OsCo (Pm-3m)

This crystal was derived from FeRh (Pm-3m) by replacing Rh by Co, then replacing Fe by Os.

The geometry is from PBEsol (VASP, 450 eV cutoff) under symmetry constraints. Single-point runs followed with SCAN (GPAW). Values from the machine-learned potential PET-OMat-S follow a separate relaxation.

Computing times, on virtual CPUs of a shared server
Method | k-points | One run
PBEsol (VASP) | 14×14×14 | not given
SCAN (GPAW) | 14×14×14 | 2.1 min on 4 CPUs
PET-OMat-S | n/a | under 1 s on 1 CPU
One run is the wall time to compute the 2-atom cell from scratch, at fixed geometry with those k-points, plus any analysis of its bands, orbitals and charges, which differs between methods.

A machine-learned potential finds that this structure, once disturbed, distorts and gains at least 286 meV per atom. The density of states is a broadened average over interpolated bands, and can be 20% or more from the value at the Fermi level itself. The Fermi velocity is from interpolated bands, which at times puts it 10 to 20% too low. Bulk OsCo was computed with parallel spins. At its relaxed geometry under PBEsol, the lower of two antiparallel starts ends within 15 meV per magnetic atom, so the true order is left open.

Formation energy (eV/atom): PBEsol gives 0.400, PET-OMat-S gives 0.378
Spin moment per atom (μB): PBEsol gives 0.70, SCAN gives 0.99
Volume per atom (Å³): PBEsol gives 12.17, PET-OMat-S gives 12.57
Density of states at E_F (states/eV per atom): PBEsol gives 1.67, SCAN gives 0.76
Highest phonon at Γ (cm⁻¹): PBEsol gives 212, PET-OMat-S gives 197
Mean Fermi velocity (10⁵ m/s): PBEsol gives 3.0, SCAN gives 5.8

It has no band gap in PBEsol, and the states at the Fermi level are mainly Co d and Os d. Local-orbital PBE in the program CP2K has no result, as it failed a test of convergence.

At 0 K, PBEsol finds it unstable against strain. In PBEsol it is unstable against its elements.

Cubic, Pm-3m (No. 221), with a = 2.898 Å
Os 1a (0, 0, 0)
Co 1b (1/2, 1/2, 1/2)